Relaxed structures: SiTe2

In SiTe2, one Te atom in 36 was replaced by Sb or I. All runs used one cell of 54 atoms, in which the atoms and the lattice relaxed.

Sb substituting for Te in SiTe2 (P-3m1), 1 in 36, relaxed in r2SCAN+D3(BJ):
{"group": "R3m", "cell": {"a": 11.317, "c": 40.458}, "sites": [["Sb", "3a", 0, 0, 0.7388], ["Si", "9b", 0.2193, 0.1097, 0.7796], ["Si", "9b", 0.2216, 0.4432, 0.7774], ["Si", "9b", 0.2219, 0.4439, 0.1099], ["Si", "9b", 0.2221, 0.4442, 0.611], ["Si", "9b", 0.2222, 0.4444, 0.9443], ["Si", "9b", 0.2222, 0.4444, 0.278], ["Te", "3a", 0, 0, 0.071], ["Te", "3a", 0, 0, 0.238], ["Te", "3a", 0, 0, 0.4038], ["Te", "3a", 0, 0, 0.5715], ["Te", "3a", 0, 0, 0.9046], ["Te", "9b", 0.1053, 0.5526, 0.4862], ["Te", "9b", 0.11, 0.2201, 0.4835], ["Te", "9b", 0.1109, 0.2218, 0.3175], ["Te", "9b", 0.1109, 0.5555, 0.8168], ["Te", "9b", 0.111, 0.5555, 0.3176], ["Te", "9b", 0.1111, 0.2222, 0.984], ["Te", "18c", 0.0003, 0.3298, 0.7378], ["Te", "18c", 0.0009, 0.3339, 0.238]]}

Sb substituting for Te in SiTe2 (P-3m1), 1 in 36, relaxed in rVV10:
{"group": "R3m", "cell": {"a": 11.506, "c": 40.365}, "sites": [["Sb", "3a", 0, 0, 0.7383], ["Si", "9b", 0.22, 0.11, 0.7803], ["Si", "9b", 0.2218, 0.4437, 0.777], ["Si", "9b", 0.2219, 0.4439, 0.1097], ["Si", "9b", 0.2221, 0.4442, 0.611], ["Si", "9b", 0.2221, 0.4443, 0.2782], ["Si", "9b", 0.2222, 0.1111, 0.2774], ["Te", "3a", 0, 0, 0.0691], ["Te", "3a", 0, 0, 0.2362], ["Te", "3a", 0, 0, 0.4022], ["Te", "3a", 0, 0, 0.5703], ["Te", "3a", 0, 0, 0.9031], ["Te", "9b", 0.104, 0.552, 0.488], ["Te", "9b", 0.1096, 0.2193, 0.4849], ["Te", "9b", 0.1106, 0.2213, 0.3188], ["Te", "9b", 0.1107, 0.5553, 0.6521], ["Te", "9b", 0.1109, 0.5554, 0.8178], ["Te", "9b", 0.111, 0.2219, 0.6525], ["Te", "18c", 0.0018, 0.3346, 0.2366], ["Te", "18c", 0.0051, 0.3378, 0.403]]}

Sb substituting for Te in SiTe2 (P-3m1), 1 in 36, relaxed in HSE06+D3(BJ):
{"group": "R3m", "cell": {"a": 11.11, "c": 38.346}, "sites": [["Sb", "3a", 0, 0, 0.7367], ["Si", "9b", 0.2194, 0.1097, 0.7802], ["Si", "9b", 0.2216, 0.4432, 0.7771], ["Si", "9b", 0.2218, 0.4437, 0.6112], ["Si", "9b", 0.222, 0.111, 0.2772], ["Si", "9b", 0.2221, 0.4442, 0.1097], ["Si", "9b", 0.2222, 0.1111, 0.6116], ["Te", "3a", 0, 0, 0.0688], ["Te", "3a", 0, 0, 0.2356], ["Te", "3a", 0, 0, 0.4017], ["Te", "3a", 0, 0, 0.5698], ["Te", "3a", 0, 0, 0.9027], ["Te", "9b", 0.1049, 0.5525, 0.4884], ["Te", "9b", 0.1095, 0.219, 0.4855], ["Te", "9b", 0.1103, 0.5552, 0.6526], ["Te", "9b", 0.1104, 0.2208, 0.3192], ["Te", "9b", 0.1107, 0.5554, 0.8185], ["Te", "9b", 0.1109, 0.5554, 0.3198], ["Te", "18c", 0.0016, 0.3348, 0.2361], ["Te", "18c", 0.0046, 0.3374, 0.4025]]}

I substituting for Te in SiTe2 (P-3m1), 1 in 36, relaxed in r2SCAN+D3(BJ):
{"group": "R3m", "cell": {"a": 11.375, "c": 40.496}, "sites": [["I", "3a", 0, 0, 0.0661], ["Si", "9b", 0.2155, 0.4309, 0.7792], ["Si", "9b", 0.2204, 0.1102, 0.444], ["Si", "9b", 0.2217, 0.4435, 0.4457], ["Si", "9b", 0.222, 0.4439, 0.6109], ["Si", "9b", 0.2221, 0.111, 0.2775], ["Si", "9b", 0.2221, 0.1111, 0.6111], ["Te", "3a", 0, 0, 0.238], ["Te", "3a", 0, 0, 0.4043], ["Te", "3a", 0, 0, 0.5715], ["Te", "3a", 0, 0, 0.7402], ["Te", "3a", 0, 0, 0.9048], ["Te", "9b", 0.1093, 0.2186, 0.149], ["Te", "9b", 0.1102, 0.5551, 0.6502], ["Te", "9b", 0.1105, 0.221, 0.484], ["Te", "9b", 0.1109, 0.2219, 0.819], ["Te", "9b", 0.111, 0.222, 0.6506], ["Te", "9b", 0.111, 0.2221, 0.3171], ["Te", "18c", 0.0009, 0.3334, 0.238], ["Te", "18c", 0.0031, 0.3357, 0.4054]]}

I substituting for Te in SiTe2 (P-3m1), 1 in 36, relaxed in rVV10:
{"group": "R3m", "cell": {"a": 11.561, "c": 40.4}, "sites": [["I", "3a", 0, 0, 0.9363], ["Si", "9b", 0.0966, 0.5483, 0.554], ["Si", "9b", 0.1096, 0.5548, 0.8872], ["Si", "9b", 0.1101, 0.2202, 0.556], ["Si", "9b", 0.1106, 0.5553, 0.7226], ["Si", "9b", 0.1111, 0.2222, 0.3887], ["Si", "9b", 0.1111, 0.2222, 0.7228], ["Te", "3a", 0, 0, 0.0965], ["Te", "3a", 0, 0, 0.2609], ["Te", "3a", 0, 0, 0.4299], ["Te", "3a", 0, 0, 0.5972], ["Te", "3a", 0, 0, 0.7635], ["Te", "9b", 0.2178, 0.1089, 0.8497], ["Te", "9b", 0.2207, 0.1104, 0.5144], ["Te", "9b", 0.2209, 0.4418, 0.6819], ["Te", "9b", 0.2217, 0.1108, 0.6815], ["Te", "9b", 0.222, 0.111, 0.348], ["Te", "9b", 0.222, 0.4441, 0.8461], ["Te", "18c", 0.0002, 0.3351, 0.0969], ["Te", "18c", 0.0011, 0.3302, 0.2626]]}

I substituting for Te in SiTe2 (P-3m1), 1 in 36, relaxed in HSE06+D3(BJ):
{"group": "R3m", "cell": {"a": 11.184, "c": 38.233}, "sites": [["I", "3a", 0, 0, 0.732], ["Si", "9b", 0.2161, 0.4321, 0.4459], ["Si", "9b", 0.2204, 0.1102, 0.1107], ["Si", "9b", 0.2219, 0.1109, 0.9441], ["Si", "9b", 0.2219, 0.4438, 0.2774], ["Si", "9b", 0.2219, 0.4439, 0.1122], ["Si", "9b", 0.2222, 0.1111, 0.2778], ["Te", "3a", 0, 0, 0.0689], ["Te", "3a", 0, 0, 0.2362], ["Te", "3a", 0, 0, 0.4045], ["Te", "3a", 0, 0, 0.5696], ["Te", "3a", 0, 0, 0.9027], ["Te", "9b", 0.1097, 0.2195, 0.8178], ["Te", "9b", 0.1099, 0.5549, 0.3187], ["Te", "9b", 0.1105, 0.221, 0.4875], ["Te", "9b", 0.1105, 0.2211, 0.1527], ["Te", "9b", 0.1111, 0.2222, 0.9859], ["Te", "9b", 0.1111, 0.5555, 0.9859], ["Te", "18c", 0, 0.3345, 0.5693], ["Te", "18c", 0.002, 0.3347, 0.07]]}
